Relaxed structures: AgHg2AlSe4

In AgHg2AlSe4, every Hg atom was replaced by Mg or Zn. Each began in the structure of AgHg2AlSe4, and the atoms and the lattice relaxed within its symmetry.

AgHg2AlSe4 (I-42m), relaxed in PBEsol (our DFT code):
{"group": "I-42m", "cell": {"a": 6.015, "c": 11.665}, "sites": [["Ag", "2a", 0, 0, 0], ["Al", "2b", 0, 0, 0.5], ["Hg", "4d", 0, 0.5, 0.25], ["Se", "8i", 0.2361, 0.2361, 0.6144]]}

AgHg2AlSe4 (I-42m), relaxed in vdW-DF3-opt2 (Quantum ESPRESSO):
{"group": "I-42m", "cell": {"a": 6.062, "c": 11.712}, "sites": [["Ag", "2a", 0, 0, 0], ["Al", "2b", 0, 0, 0.5], ["Hg", "4d", 0, 0.5, 0.25], ["Se", "8i", 0.2348, 0.2348, 0.614]]}

AgHg2AlSe4 (I-42m), relaxed in LDA (GPAW):
{"group": "I-42m", "cell": {"a": 5.948, "c": 11.579}, "sites": [["Ag", "2a", 0, 0, 0], ["Al", "2b", 0, 0, 0.5], ["Hg", "4d", 0, 0.5, 0.25], ["Se", "8i", 0.2372, 0.2372, 0.6142]]}

AgMg2AlSe4 (I-42m), relaxed in r2SCAN (our DFT code):
{"group": "I-42m", "cell": {"a": 5.996, "c": 11.336}, "sites": [["Ag", "2a", 0, 0, 0], ["Al", "2b", 0, 0, 0.5], ["Mg", "4d", 0, 0.5, 0.25], ["Se", "8i", 0.2299, 0.2299, 0.6225]]}

AgMg2AlSe4 (I-42m), relaxed in LDA (GPAW):
{"group": "I-42m", "cell": {"a": 5.866, "c": 11.296}, "sites": [["Ag", "2a", 0, 0, 0], ["Al", "2b", 0, 0, 0.5], ["Mg", "4d", 0, 0.5, 0.25], ["Se", "8i", 0.2345, 0.2345, 0.6212]]}

AgZn2AlSe4 (I-42m), relaxed in PBEsol (our DFT code):
{"group": "I-42m", "cell": {"a": 5.755, "c": 11.209}, "sites": [["Ag", "2a", 0, 0, 0], ["Al", "2b", 0, 0, 0.5], ["Se", "8i", 0.2361, 0.2361, 0.6283], ["Zn", "4d", 0, 0.5, 0.25]]}

AgZn2AlSe4 (I-42m), relaxed in vdW-DF3-opt2 (Quantum ESPRESSO):
{"group": "I-42m", "cell": {"a": 5.781, "c": 11.245}, "sites": [["Ag", "2a", 0, 0, 0], ["Al", "2b", 0, 0, 0.5], ["Se", "8i", 0.2351, 0.2351, 0.6287], ["Zn", "4d", 0, 0.5, 0.25]]}

AgZn2AlSe4 (I-42m), relaxed in LDA (GPAW):
{"group": "I-42m", "cell": {"a": 5.68, "c": 11.116}, "sites": [["Ag", "2a", 0, 0, 0], ["Al", "2b", 0, 0, 0.5], ["Se", "8i", 0.2371, 0.2371, 0.6289], ["Zn", "4d", 0, 0.5, 0.25]]}
